Computed properties of CuGaTi2Se6 (R3)

This crystal was built from CuGaTi2O6 (R3; itself made from NiTiO3 by substitution) by replacing O by Se.

We optimised the atoms and lattice with plane-wave PBEsol in VASP, keeping the symmetry. For comparison we relaxed it with the machine-learned potential MACE-MPA-0.

Computing times, on virtual CPUs of a shared Intel Xeon server
Method | k-points | One run
PBEsol (VASP) | 5×5×5 | 3.9 min on 1 CPU
r2SCAN (VASP) | 5×5×5 | 10 min on 2 CPUs
MACE-MPA-0 | n/a | under 1 s on 1 CPU
One run is the wall time to compute the 10-atom cell from scratch, at fixed geometry with those k-points, plus any analysis of its bands, orbitals and charges, which differs between methods.

A machine-learned potential finds that this structure, once disturbed, distorts and gains at least 65 meV per atom.

The crystal is trigonal (R3). Its primitive cell in extended XYZ format, in Å:
10
Lattice="-3.1833 -5.7048 1.8379 0 -5.7048 -3.6758 3.1833 -5.7048 1.8379" pbc="T T T"
Se -1.13 -10.02 1.933
Se -1.109 -10.02 -1.945
Se 2.239 -10.02 0.012
Se 1.087 -7.141 -1.852
Se 1.06 -7.141 1.867
Se -2.147 -7.141 -0.016
Ti 0 -2.831 0
Ti 0 -14.221 0
Cu 0 -5.9 0
Ga 0 -11.138 0

Formation energy (eV/atom): PBEsol gives −0.725, MACE-MPA-0 gives −0.712
Volume per atom (Å³): PBEsol gives 20.03, MACE-MPA-0 gives 21.10

It has no band gap in PBEsol.

At 0 K, MACE-MPA-0 finds it unstable against strain.